Relaxed structures: Rb2N3I

In Rb2N3I, a fraction x of the Rb atoms was replaced by Cs. Every composition used one cell of 12 atoms with 4 of these sites, and the atoms and the lattice relaxed.

Rb2N3I (P4/mbm), relaxed in r2SCAN (our DFT code):
{"group": "P4/mbm", "cell": {"a": 6.29, "c": 8.061}, "sites": [["I", "2d", 0, 0.5, 0], ["N", "2c", 0, 0.5, 0.5], ["N", "4h", 0.1323, 0.6323, 0.5], ["Rb", "4e", 0, 0, 0.2639]]}

Rb2N3I (P4/mbm), relaxed in optB88-vdW (Quantum ESPRESSO):
{"group": "P4/mbm", "cell": {"a": 6.245, "c": 7.966}, "sites": [["I", "2d", 0, 0.5, 0], ["N", "2c", 0, 0.5, 0.5], ["N", "4h", 0.1348, 0.6348, 0.5], ["Rb", "4e", 0, 0, 0.2622]]}

Rb2N3I (P4/mbm), relaxed in r2SCAN+D3(BJ) (our DFT code):
{"group": "P4/mbm", "cell": {"a": 6.24, "c": 7.963}, "sites": [["I", "2d", 0, 0.5, 0], ["N", "2c", 0, 0.5, 0.5], ["N", "4h", 0.1332, 0.6332, 0.5], ["Rb", "4e", 0, 0, 0.2631]]}

Rb2N3I (P4/mbm), relaxed in rMS-RPBEl (VASP):
{"group": "P4/mbm", "cell": {"a": 6.603, "c": 8.576}, "sites": [["I", "2d", 0, 0.5, 0], ["N", "2c", 0, 0.5, 0.5], ["N", "4h", 0.1277, 0.6277, 0.5], ["Rb", "4e", 0, 0, 0.2635]]}

CsRb3N6I2 (P4), relaxed in PBEsol (our DFT code):
{"group": "P4", "cell": {"a": 6.282, "c": 8.094}, "sites": [["Cs", "1a", 0, 0, 0.2561], ["I", "2c", 0, 0.5, 0.9913], ["N", "2c", 0, 0.5, 0.5043], ["N", "4d", 0.1373, 0.6287, 0.5043], ["Rb", "1a", 0, 0, 0.7328], ["Rb", "1b", 0.5, 0.5, 0.2656], ["Rb", "1b", 0.5, 0.5, 0.737]]}

CsRb3N6I2 (P4), relaxed in rMS-RPBEl (VASP):
{"group": "P4", "cell": {"a": 6.68, "c": 8.712}, "sites": [["Cs", "1a", 0, 0, 0.254], ["I", "2c", 0, 0.5, 0.9928], ["N", "2c", 0, 0.5, 0.5043], ["N", "4d", 0.1304, 0.6221, 0.5043], ["Rb", "1a", 0, 0, 0.7313], ["Rb", "1b", 0.5, 0.5, 0.2672], ["Rb", "1b", 0.5, 0.5, 0.7363]]}

CsRb3N6I2 (P4), relaxed in HSE06 (VASP):
{"group": "P4", "cell": {"a": 6.41, "c": 8.3}, "sites": [["Cs", "1a", 0, 0, 0.2559], ["I", "2c", 0, 0.5, 0.9916], ["N", "2c", 0, 0.5, 0.5043], ["N", "4d", 0.134, 0.6251, 0.5043], ["Rb", "1a", 0, 0, 0.7322], ["Rb", "1b", 0.5, 0.5, 0.2667], ["Rb", "1b", 0.5, 0.5, 0.7364]]}

CsRbN3I (P4212), relaxed in PBEsol (our DFT code):
{"group": "P42_12", "cell": {"a": 6.359, "c": 8.185}, "sites": [["Cs", "2c", 0, 0.5, 0.2554], ["I", "2a", 0, 0, 0], ["N", "2b", 0, 0, 0.5], ["N", "4f", 0.1315, 0.1315, 0.5], ["Rb", "2c", 0, 0.5, 0.7299]]}

CsRbN3I (P4212), relaxed in optB88-vdW (Quantum ESPRESSO):
{"group": "P42_12", "cell": {"a": 6.381, "c": 8.207}, "sites": [["Cs", "2c", 0, 0.5, 0.2557], ["I", "2a", 0, 0, 0], ["N", "2b", 0, 0, 0.5], ["N", "4f", 0.132, 0.132, 0.5], ["Rb", "2c", 0, 0.5, 0.7323]]}

CsRbN3I (P4212), relaxed in r2SCAN+D3(BJ) (our DFT code):
{"group": "P42_12", "cell": {"a": 6.39, "c": 8.223}, "sites": [["Cs", "2c", 0, 0.5, 0.2563], ["I", "2a", 0, 0, 0], ["N", "2b", 0, 0, 0.5], ["N", "4f", 0.1301, 0.1301, 0.5], ["Rb", "2c", 0, 0.5, 0.7307]]}

CsRbN3I (P4212), relaxed in rMS-RPBEl (VASP):
{"group": "P42_12", "cell": {"a": 6.763, "c": 8.846}, "sites": [["Cs", "2c", 0, 0.5, 0.252], ["I", "2a", 0, 0, 0], ["N", "2b", 0, 0, 0.5], ["N", "4f", 0.1248, 0.1248, 0.5], ["Rb", "2c", 0, 0.5, 0.7254]]}

CsRbN3I (P4212), relaxed in TPSSh (VASP):
{"group": "P42_12", "cell": {"a": 6.524, "c": 8.493}, "sites": [["Cs", "2c", 0, 0.5, 0.2554], ["I", "2a", 0, 0, 0], ["N", "2b", 0, 0, 0.5], ["N", "4f", 0.1282, 0.1282, 0.5], ["Rb", "2c", 0, 0.5, 0.7286]]}

CsRbN3I (P4212), relaxed in HSE06 (VASP):
{"group": "P42_12", "cell": {"a": 6.485, "c": 8.421}, "sites": [["Cs", "2c", 0, 0.5, 0.2551], ["I", "2a", 0, 0, 0], ["N", "2b", 0, 0, 0.5], ["N", "4f", 0.1282, 0.1282, 0.5], ["Rb", "2c", 0, 0.5, 0.7285]]}

Cs3RbN6I2 (P4), relaxed in PBEsol (our DFT code):
{"group": "P4", "cell": {"a": 6.409, "c": 8.273}, "sites": [["Cs", "1a", 0, 0, 0.2595], ["Cs", "1a", 0, 0, 0.7389], ["Cs", "1b", 0.5, 0.5, 0.744], ["I", "2c", 0, 0.5, 0.0065], ["N", "2c", 0, 0.5, 0.4958], ["N", "4d", 0.1351, 0.6257, 0.4958], ["Rb", "1b", 0.5, 0.5, 0.2699]]}

Cs3RbN6I2 (P4), relaxed in rMS-RPBEl (VASP):
{"group": "P4", "cell": {"a": 6.831, "c": 8.964}, "sites": [["Cs", "1a", 0, 0, 0.2585], ["Cs", "1a", 0, 0, 0.7384], ["Cs", "1b", 0.5, 0.5, 0.7471], ["I", "2c", 0, 0.5, 0.005], ["N", "2c", 0, 0.5, 0.4948], ["N", "4d", 0.1281, 0.6188, 0.4949], ["Rb", "1b", 0.5, 0.5, 0.2768]]}

Cs3RbN6I2 (P4), relaxed in HSE06 (VASP):
{"group": "P4", "cell": {"a": 6.546, "c": 8.523}, "sites": [["Cs", "1a", 0, 0, 0.2597], ["Cs", "1a", 0, 0, 0.7384], ["Cs", "1b", 0.5, 0.5, 0.744], ["I", "2c", 0, 0.5, 0.0063], ["N", "2c", 0, 0.5, 0.4955], ["N", "4d", 0.1318, 0.6219, 0.4955], ["Rb", "1b", 0.5, 0.5, 0.2722]]}

Cs2N3I (P4/mbm), relaxed in r2SCAN+D3(BJ) (our DFT code):
{"group": "P4/mbm", "cell": {"a": 6.507, "c": 8.448}, "sites": [["Cs", "4e", 0, 0, 0.2609], ["I", "2d", 0, 0.5, 0], ["N", "2c", 0, 0.5, 0.5], ["N", "4h", 0.1278, 0.6279, 0.5]]}

Cs2N3I (P4/mbm), relaxed in rMS-RPBEl (VASP):
{"group": "P4/mbm", "cell": {"a": 6.901, "c": 9.064}, "sites": [["Cs", "4e", 0, 0, 0.2613], ["I", "2d", 0, 0.5, 0], ["N", "2c", 0, 0.5, 0.5], ["N", "4h", 0.1223, 0.6223, 0.5]]}

Cs2N3I (P4/mbm), relaxed in TPSSh (VASP):
{"group": "P4/mbm", "cell": {"a": 6.646, "c": 8.678}, "sites": [["Cs", "4e", 0, 0, 0.2613], ["I", "2d", 0, 0.5, 0], ["N", "2c", 0, 0.5, 0.5], ["N", "4h", 0.1259, 0.6259, 0.5]]}
